Al7N3Sb2As2 (P1)

Al7N3Sb2As2 was modelled from Ga7N3As4 (R3; itself made from GaAs by substitution) by replacing 50% of the As by Sb in an ordered pattern, then replacing Ga by Al.

VASP relaxed the cell in r2SCAN, with PBE PAW potentials (N, Al, As, Sb), a 520 eV cutoff, Gaussian smearing of 0.1 eV. That geometry also served for the hybrid HSE06 (VASP). A copy was also relaxed with PBEsol (VASP).

Computing times, on virtual CPUs of a shared Intel Xeon server
Method | k-points | One run
r2SCAN (VASP) | 5×5×5 | 5.4 min on 2 CPUs
PBEsol (VASP) | 5×5×5 | 3.4 min on 2 CPUs
HSE06 (VASP) | 3×3×3 | 6.2 min on 16 CPUs
One run is the wall time to compute the 14-atom cell from scratch, at fixed geometry with those k-points, plus any analysis of its bands, orbitals and charges, which differs between methods.

Spin-orbit coupling is left out of the properties listed below, though the crystal holds Sb. Optical values are for the mean permittivity over polarisations, from direct transitions, broadened by 0.1 eV or more, and lack excitons, local fields and phonons. They have a k-mesh of their own (8×8×8), which can leave them a few per cent off. For HSE06 they come from the transitions of r2SCAN, all moved by the difference between the direct gaps, which can jump by a few tenths of an eV where that gap changes its k-point or its bands. The onset of absorption is not the band gap. In tests on known crystals, it was typically 23% too low in PBEsol and 8% too low in r2SCAN, but 9% too high with the hybrid HSE06.

The crystal is triclinic, P1 (No. 1), with a = 6.322 Å, b = 6.360 Å, c = 6.362 Å, α = 99.2°, β = 99.4°, γ = 99.0°. Its sites are N (0.813, 0.403, 0.560), (0.552, 0.804, 0.393), (0.388, 0.554, 0.806); Al (0.019, 0.989, 0.997), (0.804, 0.663, 0.427), (0.662, 0.445, 0.801), (0.635, 0.119, 0.387), (0.414, 0.792, 0.646), (0.363, 0.633, 0.115), (0.117, 0.364, 0.633); Sb (0.287, 0.286, 0.287), (0.643, 0.094, 0.964); As (0.091, 0.960, 0.638), (0.962, 0.642, 0.097).

Band gap (eV): r2SCAN gives 0.95, HSE06 gives 1.21, PBEsol gives 0.61
Formation energy (eV/atom): r2SCAN gives −0.615, PBEsol gives −0.517
Volume per atom (Å³): r2SCAN gives 17.48, PBEsol gives 17.33
Onset of strong absorption (10 per μm), in eV: r2SCAN gives 2.00, HSE06 gives 2.22, PBEsol gives 1.50

In r2SCAN the gap is indirect. MS1 in the program VASP has no result, as its relaxation didn't settle in 14 steps.

At 0 K, the machine-learned potential SevenNet-l3i5 finds no imaginary vibration at the zone centre.